Relaxed structures: La2FeAlO6

Biaxial strain was applied to La2FeAlO6 in the (0001) plane. Positive strain is tensile. The atoms and the rest of the lattice relaxed, so that the only stress is the imposed one.

La2FeAlO6 (R-3), -1.5% biaxial strain in the (0001) plane, spin-polarized, not the ground state, relaxed in PBE:
{"group": "R-3", "cell": {"a": 5.454, "c": 13.498}, "sites": [["Al", "3b", 0, 0, 0.5], ["Fe", "3a", 0, 0, 0], ["La", "6c", 0, 0, 0.2501], ["O", "18f", 0.0096, 0.4473, 0.2479]]}

La2FeAlO6 (R-3), -0.75% biaxial strain in the (0001) plane, spin-polarized, not the ground state, relaxed in PBE:
{"group": "R-3", "cell": {"a": 5.495, "c": 13.43}, "sites": [["Al", "3b", 0, 0, 0.5], ["Fe", "3a", 0, 0, 0], ["La", "6c", 0, 0, 0.2504], ["O", "18f", 0.0101, 0.5646, 0.2481]]}

La2FeAlO6 (R-3), +0.75% biaxial strain in the (0001) plane, spin-polarized, not the ground state, relaxed in PBE:
{"group": "R-3", "cell": {"a": 5.578, "c": 13.303}, "sites": [["Al", "3b", 0, 0, 0.5], ["Fe", "3a", 0, 0, 0], ["La", "6c", 0, 0, 0.2509], ["O", "18f", 0.011, 0.569, 0.2485]]}

La2FeAlO6 (R-3), +1.5% biaxial strain in the (0001) plane, spin-polarized, not the ground state, relaxed in PBE:
{"group": "R-3", "cell": {"a": 5.62, "c": 13.243}, "sites": [["Al", "3b", 0, 0, 0.5], ["Fe", "3a", 0, 0, 0], ["La", "6c", 0, 0, 0.2512], ["O", "18f", 0.0115, 0.571, 0.2486]]}

La2FeAlO6 (R-3), +1.5% biaxial strain in the (0001) plane, other dimensions held, spin-polarized, not the ground state, relaxed in PBE:
{"group": "R-3", "cell": {"a": 5.62, "c": 13.366}, "sites": [["Al", "3b", 0, 0, 0.5], ["Fe", "3a", 0, 0, 0], ["La", "6c", 0, 0, 0.2512], ["O", "18f", 0.0114, 0.5711, 0.2486]]}
